Relaxed structures: NiFe

In NiFe, one Ni atom in 16 was replaced by Al, Zn or Pd. All runs used one cell of 32 atoms, in which the atoms and the lattice relaxed.

Al substituting for Ni in NiFe (R-3m), 1 in 16, spin-polarized, relaxed in PBEsol:
{"group": "R-3m", "cell": {"a": 9.9, "c": 12.25}, "sites": [["Al", "3a", 0, 0, 0], ["Fe", "3b", 0, 0, 0.5], ["Fe", "9d", 0, 0.5, 0.5], ["Fe", "18g", 0, 0.2495, 0.5], ["Fe", "18h", 0.0841, 0.1682, 0.1695], ["Ni", "9e", 0, 0.5, 0], ["Ni", "18f", 0, 0.2515, 0], ["Ni", "18h", 0.0833, 0.1666, 0.6657]]}

Zn substituting for Ni in NiFe (R-3m), 1 in 16, spin-polarized, relaxed in PBEsol:
{"group": "R-3m", "cell": {"a": 9.908, "c": 12.242}, "sites": [["Fe", "3b", 0, 0, 0.5], ["Fe", "9d", 0, 0.5, 0.5], ["Fe", "18g", 0, 0.2494, 0.5], ["Fe", "18h", 0.0841, 0.1682, 0.1685], ["Ni", "9e", 0, 0.5, 0], ["Ni", "18f", 0, 0.2522, 0], ["Ni", "18h", 0.0832, 0.1665, 0.6663], ["Zn", "3a", 0, 0, 0]]}

Pd substituting for Ni in NiFe (R-3m), 1 in 16, spin-polarized, relaxed in PBEsol:
{"group": "R-3m", "cell": {"a": 9.939, "c": 12.277}, "sites": [["Fe", "3b", 0, 0, 0.5], ["Fe", "9d", 0, 0.5, 0.5], ["Fe", "18g", 0, 0.249, 0.5], ["Fe", "18h", 0.0848, 0.1696, 0.1697], ["Ni", "9e", 0, 0.5, 0], ["Ni", "18f", 0, 0.2546, 0], ["Ni", "18h", 0.083, 0.1661, 0.6661], ["Pd", "3a", 0, 0, 0]]}
